Monoclinic Ir4AlIn2Sn3 from first principles

Ir4AlIn2Sn3 was derived from Ir2In3 (P-3m1) by making a 1 + 1 superlattice of In and Pb (11-20) planes, then replacing Pb by Sn, then replacing 33.3% of the In by Al in an ordered pattern.

Method
Structure relaxed by r2SCAN in our DFT code. Also run on that structure: PBEsol+SOC (our DFT code). Relaxed separately: the hybrid HSE06 (our DFT code) and the machine-learned potential PET-OMat-S.

Computing times, on virtual CPUs of a shared AMD EPYC server
Method | k-points | One run
r2SCAN (our DFT code) | 7×6×4 | 86 s on 1 CPU
r2SCAN (VASP) | 7×6×4 | not given
PBEsol+SOC (our DFT code) | 7×6×4 | 68 s on 2 CPUs
OFR2 (VASP) | 7×6×4 | not given
r2SCAN+rVV10 (our DFT code) | 7×6×4 | 59 s on 1 CPU
HSE06 (our DFT code) | 7×6×4 | 82 s on 6 CPUs
HISS (our DFT code) | 7×6×4 | 84 s on 6 CPUs
PET-OMat-S | n/a | under 1 s on 1 CPU
One run is the wall time to compute the 10-atom cell from scratch, at fixed geometry with those k-points, plus any analysis of its bands, orbitals and charges, which differs between methods.

HSE06 tends to make a metal's bands too wide and its moments too large, so a GGA is often nearer to measurement. The density of states is a broadened average over interpolated bands, and can be 20% or more from the value at the Fermi level itself.

Properties
Property | Method and value
Formation energy (eV/atom) | r2SCAN gives −0.334, HSE06 gives −0.417, PET-OMat-S gives −0.284
Volume per atom (Å³) | r2SCAN gives 18.73, HSE06 gives 18.55, PET-OMat-S gives 19.32
Bulk modulus (GPa) | PET-OMat-S gives 133
Density of states within 0.4 eV of E_F (states/eV per atom) | r2SCAN gives 0.32, HSE06 gives 0.26, PBEsol+SOC gives 0.38

It has no band gap in r2SCAN. It has none in HSE06 or HISS either.

Stability
At 0 K, PET-OMat-S finds no imaginary vibration in a supercell of 40 atoms. Its r2SCAN energy of mixing from Ir4In3Sn3 and Ir4Al3Sn3 in the P2/m structure is −19 meV/atom.

Structure
data_Ir4AlIn2Sn3
_symmetry_space_group_name_H-M 'P2/m'
_symmetry_Int_Tables_number 10
_cell_length_a 5.567
_cell_length_b 4.388
_cell_length_c 7.667
_cell_angle_alpha 90
_cell_angle_beta 90.18
_cell_angle_gamma 90
loop_
_atom_site_label
_atom_site_fract_x
_atom_site_fract_y
_atom_site_fract_z
Sn1 0 0 0
Al1 0 0.5 0.5
Sn2 0.6498 0 0.3358
In1 0.3537 0.5 0.1676
Ir1 0.158 0 0.3444
Ir2 0.1525 0.5 0.8191